Relaxed structures: Y2Pd2In

In Y2Pd2In, one Pd atom in 12 was replaced by Li or Ni. All runs used one cell of 30 atoms, in which the atoms and the lattice relaxed.

Y2Pd2In (P4/mbm), relaxed in r2SCAN+rVV10:
{"group": "P4/mbm", "cell": {"a": 7.708, "c": 3.649}, "sites": [["In", "2a", 0, 0, 0], ["Pd", "4g", 0.1274, 0.6274, 0], ["Y", "4h", 0.1745, 0.3255, 0.5]]}

Y2Pd2In (P4/mbm), relaxed in HSE12:
{"group": "P4/mbm", "cell": {"a": 7.767, "c": 3.656}, "sites": [["In", "2a", 0, 0, 0], ["Pd", "4g", 0.1272, 0.6272, 0], ["Y", "4h", 0.1749, 0.3251, 0.5]]}

Li substituting for Pd in Y2Pd2In (P4/mbm), 1 in 12, relaxed in r2SCAN+rVV10:
{"group": "Amm2", "cell": {"a": 10.991, "b": 10.92, "c": 10.905}, "sites": [["In", "4d", 0, 0.2459, 0.7476], ["In", "8f", 0.3337, 0.2482, 0.7474], ["Li", "2a", 0, 0, 0.6217], ["Pd", "2a", 0, 0, 0.3855], ["Pd", "4c", 0.3279, 0, 0.6274], ["Pd", "4c", 0.3342, 0, 0.3733], ["Pd", "4d", 0, 0.127, 0.0026], ["Pd", "8f", 0.3364, 0.1267, 0.0017], ["Y", "2b", 0.5, 0, 0.1758], ["Y", "2b", 0.5, 0, 0.8225], ["Y", "4c", 0.1661, 0, 0.1784], ["Y", "4c", 0.1713, 0, 0.8344], ["Y", "4e", 0.5, 0.1731, 0.4986], ["Y", "8f", 0.1705, 0.179, 0.4933]]}

Li substituting for Pd in Y2Pd2In (P4/mbm), 1 in 12, relaxed in HSE12:
{"group": "Amm2", "cell": {"a": 11.023, "b": 11.002, "c": 10.979}, "sites": [["In", "4d", 0, 0.2462, 0.7478], ["In", "8f", 0.3331, 0.248, 0.7472], ["Li", "2a", 0, 0, 0.6211], ["Pd", "2a", 0, 0, 0.3854], ["Pd", "4c", 0.3278, 0, 0.6274], ["Pd", "4c", 0.334, 0, 0.3735], ["Pd", "4d", 0, 0.1268, 0.0027], ["Pd", "8f", 0.3367, 0.1265, 0.0014], ["Y", "2b", 0.5, 0, 0.1767], ["Y", "2b", 0.5, 0, 0.8216], ["Y", "4c", 0.1662, 0, 0.1794], ["Y", "4c", 0.1712, 0, 0.8347], ["Y", "4e", 0.5, 0.1734, 0.4985], ["Y", "8f", 0.1708, 0.18, 0.4932]]}

Ni substituting for Pd in Y2Pd2In (P4/mbm), 1 in 12, relaxed in r2SCAN+rVV10:
{"group": "Amm2", "cell": {"a": 10.933, "b": 10.879, "c": 10.851}, "sites": [["In", "4d", 0, 0.2475, 0.7491], ["In", "8f", 0.3328, 0.2493, 0.2509], ["Ni", "2a", 0, 0, 0.6244], ["Pd", "2a", 0, 0, 0.3789], ["Pd", "4c", 0.3347, 0, 0.3719], ["Pd", "4c", 0.336, 0, 0.6272], ["Pd", "4d", 0, 0.1277, 0.9999], ["Pd", "8f", 0.3295, 0.1274, 0.9989], ["Y", "2b", 0.5, 0, 0.1723], ["Y", "2b", 0.5, 0, 0.8271], ["Y", "4c", 0.163, 0, 0.8196], ["Y", "4c", 0.1657, 0, 0.1753], ["Y", "4e", 0.5, 0.1767, 0.5003], ["Y", "8f", 0.1651, 0.1718, 0.5029]]}

Ni substituting for Pd in Y2Pd2In (P4/mbm), 1 in 12, relaxed in HSE12:
{"group": "Amm2", "cell": {"a": 10.953, "b": 10.963, "c": 10.93}, "sites": [["In", "4d", 0, 0.2478, 0.7492], ["In", "8f", 0.3329, 0.2494, 0.2507], ["Ni", "2a", 0, 0, 0.6253], ["Pd", "2a", 0, 0, 0.3791], ["Pd", "4c", 0.3344, 0, 0.3722], ["Pd", "4c", 0.336, 0, 0.6271], ["Pd", "4d", 0, 0.1276, 0.9999], ["Pd", "8f", 0.3296, 0.1274, 0.999], ["Y", "2b", 0.5, 0, 0.173], ["Y", "2b", 0.5, 0, 0.8267], ["Y", "4c", 0.1632, 0, 0.8191], ["Y", "4c", 0.1661, 0, 0.1754], ["Y", "4e", 0.5, 0.1772, 0.5], ["Y", "8f", 0.1652, 0.1724, 0.5027]]}
